Magnetic moments of SmMn3FeSi (P6/mmm)

The starting structure is that of LuFe4B (P6/mmm), with Lu replaced by Sm, the Fe on one of its sites replaced by Mn, and B replaced by Si.

VASP relaxed the atoms and the lattice in PBE, with PBE PAW potentials (Si, Mn_pv, Fe_pv, Sm_3), a 520 eV cutoff, Gaussian smearing of 0.1 eV and 6×6×4 k-points along the computed cell's own vectors. The spins are collinear and spin–orbit coupling is left out, so no moment has an orbital part. An atom's moment is the part within a sphere round it, so the atoms' moments needn't add up to the cell's. In a test, such moments on V to Ni lay typically 0.2 to 0.4 μB from measured ordered moments. In a test, a search of spin orders like the one below ended with antiparallel spins for three in four known antiferromagnets, and with parallel ones for seven in eight ferromagnets.

Computing times, on virtual CPUs of a shared Intel Xeon server
Method | k-points | Work | Runs | Total CPU time
PBE (VASP) | 6×6×4 | 1 cell of 12 atoms, relaxed | 7 | 6.3 h
A total includes any relaxation, mostly from another method's geometry, and further runs for band edges, spin states, other properties or references, whose cells and meshes can differ.

The 4f electrons of Sm are frozen in the core, as in Sm³⁺, so no computed moment includes theirs. By Hund's rules the free ion has 0.71 μB, from spin and orbit together, and a crystal's field can lower that. The PBE formation energy is against the pure elements, each relaxed by the same method, and has no fitted corrections. In a test on known compounds, such values lay typically 0.05 eV per atom from measured enthalpies, and over 0.18 in one case of ten. It doesn't show whether the crystal is stable against other compounds.

Net spin moment of the 12-atom cell, without the 4f electrons of Sm: PBE gives 14.52 μB
Formation energy: PBE gives −0.123 eV/atom
Volume: PBE gives 15.08 Å³ per atom

In PBE the state given has parallel spins, and no gap or one of under 0.1 eV. Its spins started with sizes of 4 μB on Mn and 3 μB on Fe. The crystal was first relaxed from a start with parallel spins, and two other patterns of signs were then tried at that geometry. The first state is the one given. The nearest other had antiparallel spins that cancel, and lay 24 meV per atom of Fe or Mn above it. An order that wasn't tried may lie lower. The relaxation kept the symmetry of the atoms and their starting spins. Any distortions of under 0.02 Å were then averaged out.

The crystal is hexagonal (P6/mmm). Its 12-atom cell in extended XYZ format, in Å:
12
Lattice="5.2486 0 0 -2.6243 4.5455 0 0 0 7.5827" pbc="T T T"
Si 2.624 1.515 3.791
Si 0 3.03 3.791
Mn 1.312 2.273 5.692
Mn 2.624 0 5.692
Mn -1.312 2.273 5.692
Mn 1.312 2.273 1.891
Mn 2.624 0 1.891
Mn -1.312 2.273 1.891
Fe 2.624 1.515 0
Fe 0 3.03 0
Sm 0 0 0
Sm 0 0 3.791

Spin moments in μB, without the 4f electrons of Sm, in the same order of atoms:
PBE: −0.10 −0.10 2.04 2.04 2.04 2.04 2.04 2.04 1.56 1.56 −0.14 −0.26